As8Se9 (R-3m)

As8Se9 was derived from As8Te9 (R-3m; itself made from Bi8Te9 by substitution) by replacing Te by Se.

Structure relaxed by PBE+D3(BJ) in the program VASP.

Computing times, on virtual CPUs of a shared server
Method | k-points | One run
PBE+D3(BJ) (VASP) | 7×7×7 | 2.7 min on 4 CPUs
One run is the wall time to compute the 17-atom cell from scratch, at fixed geometry with those k-points, plus any analysis of its bands, orbitals and charges, which differs between methods.

The crystal is trigonal (R-3m). Its primitive cell in extended XYZ format, in Å:
17
Lattice="1.8888 -3.2714 0 1.8888 3.2714 0 -1.8888 1.0905 30.4634" pbc="T T T"
As 1.889 1.09 14.572
As 0 0 10.773
As 0 2.181 28.732
As 0 2.181 23.155
As 1.889 -1.09 7.309
As 1.889 -1.09 1.732
As 0 0 15.891
As 1.889 1.09 19.69
Se 1.889 1.09 3.199
Se 0 2.181 18.216
Se 1.889 1.09 24.611
Se 0 0 27.265
Se 1.889 -1.09 12.247
Se 1.889 1.09 9.051
Se 0 0 0
Se 0 0 21.412
Se 0 0 5.852

Formation energy (eV/atom): PBE+D3(BJ) gives −0.111
Volume per atom (Å³): PBE+D3(BJ) gives 22.14

It has no band gap in PBE+D3(BJ).